Relaxed structures: GaTaCGe

Biaxial strain was applied to GaTaCGe in the (0001) plane. Positive strain is tensile. Indices refer to the conventional cell of the ordered crystal (P3m1). The atoms and the rest of the lattice relaxed, so that the only stress is the imposed one.

GaTaCGe (P3m1), -2% biaxial strain in the (0001) plane, relaxed in PBE (GPAW):
{"group": "P3m1", "cell": {"a": 3.281, "c": 14.593}, "sites": [["C", "1a", 0, 0, 0.7219], ["C", "1b", "1/3", "2/3", 0.5294], ["Ga", "1b", "1/3", "2/3", 0.173], ["Ga", "1c", "2/3", "1/3", 0.4933], ["Ge", "1b", "1/3", "2/3", 0.0024], ["Ge", "1c", "2/3", "1/3", 0.2992], ["Ta", "1a", 0, 0, 0.8621], ["Ta", "1b", "1/3", "2/3", 0.6707]]}

GaTaCGe (P3m1), -1% biaxial strain in the (0001) plane, relaxed in PBE (GPAW):
{"group": "P3m1", "cell": {"a": 3.315, "c": 14.512}, "sites": [["C", "1a", 0, 0, 0.7206], ["C", "1b", "1/3", "2/3", 0.5293], ["Ga", "1b", "1/3", "2/3", 0.1733], ["Ga", "1c", "2/3", "1/3", 0.4946], ["Ge", "1b", "1/3", "2/3", 0.0018], ["Ge", "1c", "2/3", "1/3", 0.2991], ["Ta", "1a", 0, 0, 0.8617], ["Ta", "1b", "1/3", "2/3", 0.6716]]}

GaTaCGe (P3m1), +1% biaxial strain in the (0001) plane, relaxed in PBE (GPAW):
{"group": "P3m1", "cell": {"a": 3.382, "c": 14.314}, "sites": [["C", "1a", 0, 0, 0.7182], ["C", "1b", "1/3", "2/3", 0.5288], ["Ga", "1b", "1/3", "2/3", 0.1751], ["Ga", "1c", "2/3", "1/3", 0.4951], ["Ge", "1b", "1/3", "2/3", 0.0014], ["Ge", "1c", "2/3", "1/3", 0.2991], ["Ta", "1a", 0, 0, 0.8614], ["Ta", "1b", "1/3", "2/3", 0.6729]]}

GaTaCGe (P3m1), +2% biaxial strain in the (0001) plane, relaxed in PBE (GPAW) (doubtful):
{"group": "P3m1", "cell": {"a": 3.415, "c": 14.199}, "sites": [["C", "1a", 0, 0, 0.717], ["C", "1b", "1/3", "2/3", 0.5284], ["Ga", "1b", "1/3", "2/3", 0.1764], ["Ga", "1c", "2/3", "1/3", 0.4946], ["Ge", "1b", "1/3", "2/3", 0.0016], ["Ge", "1c", "2/3", "1/3", 0.2991], ["Ta", "1a", 0, 0, 0.8615], ["Ta", "1b", "1/3", "2/3", 0.6734]]}

GaTaCGe (P3m1), +2% biaxial strain in the (0001) plane, other dimensions held, relaxed in PBE (GPAW):
{"group": "P3m1", "cell": {"a": 3.415, "c": 14.421}, "sites": [["C", "1a", 0, 0, 0.7177], ["C", "1b", "1/3", "2/3", 0.5307], ["Ga", "1b", "1/3", "2/3", 0.1734], ["Ga", "1c", "2/3", "1/3", 0.4987], ["Ge", "1b", "1/3", "2/3", 0.9995], ["Ge", "1c", "2/3", "1/3", 0.2973], ["Ta", "1a", 0, 0, 0.8601], ["Ta", "1b", "1/3", "2/3", 0.6745]]}
